Cd2Hg2SeTe3 (Pm)

The starting structure is that of CdTe (F-43m), with 1/2 of the Cd replaced by Hg and 1/4 of the Te replaced by Se in one ordered arrangement.

VASP relaxed the cell in PBEsol, with PBE PAW potentials (Se, Cd, Te, Hg), a 450 eV cutoff, Gaussian smearing of 0.1 eV. A copy was also relaxed with the machine-learned potential SevenNet-0.

Computing times, on virtual CPUs of a shared server
Method | k-points | One run
PBEsol (VASP) | 5×8×5 | 3.9 min on 2 CPUs
SCAN (VASP) | 5×8×5 | 11 min on 2 CPUs
SevenNet-0 | n/a | under 1 s on 1 CPU
One run is the wall time to compute the 8-atom cell from scratch, at fixed geometry with those k-points, plus any analysis of its bands, orbitals and charges, which differs between methods.

{"space_group": "Pm (No. 6)", "abc_angstrom": [7.84, 4.54, 7.852], "angles": [90, 109.42, 90], "sites": [["Se", "1b", 0.1229, 0.5, 0.8754], ["Cd", "1a", 0.504, 0, 0.5017], ["Cd", "1b", 0.4827, 0.5, 0.9917], ["Te", "1a", 0.625, 0, 0.8768], ["Te", "1a", 0.1271, 0, 0.3758], ["Te", "1b", 0.6252, 0.5, 0.3715], ["Hg", "1a", 0.0077, 0, 0.9949], ["Hg", "1b", 0.0055, 0.5, 0.5122]]}

Formation energy (eV/atom): PBEsol gives −0.272, SevenNet-0 gives −0.342
Volume per atom (Å³): PBEsol gives 32.95, SevenNet-0 gives 35.22
Bulk modulus (GPa): SevenNet-0 gives 36

It has no band gap in PBEsol.

At 0 K, SevenNet-0 finds no imaginary vibration in a supercell of 64 atoms.